Tetragonal LaCuZnGa2 from first principles

The starting structure is a calculated one from the Alexandria database (agm005004041).

The DFT code relaxed the cell in r2SCAN, with the DFT code's soft PAW datasets, plane waves to 500 eV, Gaussian smearing of 0.1 eV. A copy was also relaxed with the hybrid HSE06.

Computing times, on virtual CPUs of a shared AMD EPYC server
Method | k-points | One run
r2SCAN | 10×10×10 | 84 s on 1 CPU
r2SCAN+D3(BJ)-ATM | 10×10×10 | 60 s on 1 CPU
HSE06 | 8×8×8 | 1.8 min on 6 CPUs
HSE12+SOC | 8×8×8 | 4.8 min on 16 CPUs
One run is the wall time to compute the 5-atom cell from scratch, at fixed geometry with those k-points, plus any analysis of its bands, orbitals and charges, which differs between methods.

The plasma energy is the unscreened one, from the bands' slopes on the Fermi surface, which was sampled on a fine grid of its own, and not on the k-mesh. It is not the plasmon's energy, which is shifted by transitions between bands. Among metals that have been measured, Drude fits to optical data mostly come within 10% of such values for simple and noble metals. They are up to about 40% lower for transition metals and their compounds, and lower still for strongly correlated ones. The mean over directions is a root mean square. The resistivity is only the part that phonons cause in a perfect, ordered crystal, by the Boltzmann equation with harmonic phonons and no thermal expansion. In tests, half of 74 compounds measured 1.1 to 2 times r2SCAN's value, or 1.2 to 2.1 times PBEsol's, in part from their defects. A quarter measured more, carbides often several times as much, and a few about a third less than was computed. The mean over directions is the inverse of the mean conductivity, and is near a polycrystal's value. HSE06 tends to make a metal's bands too wide and its moments too large, so a GGA is often nearer to measurement.

Formation energy (eV/atom): r2SCAN gives −0.538, HSE06 gives −0.543
Volume per atom (Å³): r2SCAN gives 18.92, HSE06 gives 19.30
Resistivity from phonons at 300 K (mean over directions), in μΩ cm: r2SCAN gives 16.1
Drude plasma energy (mean over directions), in eV: r2SCAN gives 5.53

It has no band gap in r2SCAN. It has none in HSE06 or HSE12+SOC either.

At 0 K, r2SCAN finds no imaginary vibration in a supercell of 135 atoms.

The crystal is tetragonal, I-4m2 (No. 119), with a = 4.296 Å, c = 10.254 Å. Its sites are Cu 2d (1/2, 0, 1/4); Zn 2c (0, 1/2, 1/4); Ga 4e (0, 0, 0.3767); La 2a (0, 0, 0).